Relaxed structures: Sn2WCrS8

Biaxial strain was applied to a sheet of Sn2WCrS8 in its plane. Positive strain is tensile. Only the atoms relaxed in the strained cells.

A sheet of Sn2WCrS8, relaxed in PBEsol (GPAW):
12
Lattice="3.1442 0 0 0 9.2693 0 0 0 22.3712" pbc="T T F"
Sn 1.572 0 6.727
S 1.572 1.613 8.67
S 1.572 7.656 8.67
W 0 0 9.541
S 0 3.33 11.018
S 0 5.939 11.018
S 0 1.35 11.516
S 0 7.919 11.516
Cr 0 4.635 12.909
S 1.572 3.129 13.691
S 1.572 6.14 13.691
Sn 1.572 4.635 15.689

A sheet of Sn2WCrS8, +1.5% biaxial strain in its plane, relaxed in PBEsol (GPAW):
12
Lattice="3.1917 0 0 0 9.4089 0 0 0 22.3712" pbc="T T F"
Sn 1.596 0 6.764
S 1.596 1.608 8.709
S 1.596 7.801 8.709
W 0 0 9.567
S 0 3.37 11.01
S 0 6.039 11.01
S 0 1.381 11.523
S 0 8.028 11.523
Cr 0 4.704 12.881
S 1.596 3.204 13.653
S 1.596 6.205 13.653
Sn 1.596 4.704 15.652

A sheet of Sn2WCrS8, +3% biaxial strain in its plane, relaxed in PBEsol (GPAW):
12
Lattice="3.2389 0 0 0 9.5479 0 0 0 22.3712" pbc="T T F"
Sn 1.619 0 6.803
S 1.619 1.603 8.75
S 1.619 7.945 8.75
W 0 0 9.596
S 0 3.409 11.002
S 0 6.139 11.002
S 0 1.412 11.531
S 0 8.136 11.531
Cr 0 4.774 12.85
S 1.619 3.279 13.612
S 1.619 6.269 13.612
Sn 1.619 4.774 15.614

A sheet of Sn2WCrS8, +4.5% biaxial strain in its plane, spin-polarized, relaxed in PBEsol (GPAW):
12
Lattice="3.286 0 0 0 9.687 0 0 0 22.3712" pbc="T T F"
Sn 1.643 0 6.838
S 1.643 1.594 8.787
S 1.643 8.093 8.787
W 0 0 9.618
S 0 3.44 10.986
S 0 6.247 10.986
S 0 1.441 11.535
S 0 8.246 11.535
Cr 0 4.843 12.822
S 1.643 3.356 13.584
S 1.643 6.331 13.584
Sn 1.643 4.843 15.594
